Relaxed structures: Hf2Ga

Films of Hf2Ga with (101) faces were cut to different thicknesses. Each has the bulk's composition, and bare surfaces. The in-plane lattice was held at the bulk's, and all atoms relaxed.

Hf2Ga (I4/mcm), relaxed in PBE (Quantum ESPRESSO):
{"group": "I4/mcm", "cell": {"a": 6.718, "c": 5.289}, "sites": [["Ga", "4a", 0, 0, 0.25], ["Hf", "8h", 0.1539, 0.3461, 0.5]]}

The (101) surface of Hf2Ga (I4/mcm), 4.2 Å film, relaxed in PBE (Quantum ESPRESSO):
6
Lattice="5.4369 0.0007 0 -1.2869 5.2824 0 0 0 15.8748" pbc="T T F"
Ga -0.696 4.842 6.613
Hf 1.988 3.779 6.799
Hf 4.7 2.044 7.459
Hf 2.025 1.217 8.416
Hf 3.45 4.764 9.075
Ga 0.698 3.701 9.262

The (101) surface of Hf2Ga (I4/mcm), 6.2 Å film, relaxed in PBE (Quantum ESPRESSO):
9
Lattice="5.4369 0.0007 0 -1.2869 5.2824 0 0 0 17.9504" pbc="T T F"
Ga -0.519 4.718 6.715
Hf 2.208 3.831 6.754
Hf 4.774 1.818 7.408
Hf 2.155 1.291 8.607
Ga 0.617 3.73 8.975
Hf 3.319 4.648 9.343
Hf 4.498 2.035 10.543
Hf 1.624 0.018 11.197
Ga 1.845 2.861 11.235

The (101) surface of Hf2Ga (I4/mcm), 8.3 Å film, relaxed in PBE (Quantum ESPRESSO):
12
Lattice="5.4369 0.0007 0 -1.2869 5.2824 0 0 0 20.026" pbc="T T F"
Hf 2.043 3.726 6.701
Ga -0.647 4.722 6.713
Hf 4.716 1.88 7.419
Hf 2.067 1.291 8.566
Ga 0.585 3.769 8.999
Hf 3.319 4.609 9.304
Hf 4.694 1.911 10.722
Ga 1.991 2.751 11.026
Hf 0.509 5.229 11.46
Hf 3.297 4.64 12.607
Ga 3.223 1.798 13.313
Hf 0.533 2.794 13.325

The (101) surface of Hf2Ga (I4/mcm), 10.4 Å film, relaxed in PBE (Quantum ESPRESSO):
15
Lattice="5.4369 0.0007 0 -1.2869 5.2824 0 0 0 22.1015" pbc="T T F"
Hf 2.111 3.758 6.711
Ga -0.574 4.722 6.732
Hf 4.761 1.861 7.392
Hf 2.125 1.313 8.578
Ga 0.629 3.771 8.994
Hf 3.352 4.639 9.313
Hf 4.682 1.961 10.66
Ga 1.97 2.803 11.051
Hf 0.51 5.238 11.441
Hf 3.426 4.58 12.789
Ga 3.228 1.73 13.108
Hf 0.485 2.601 13.523
Hf 1.68 0.009 14.71
Ga 4.437 0.786 15.37
Hf 2.865 3.166 15.391
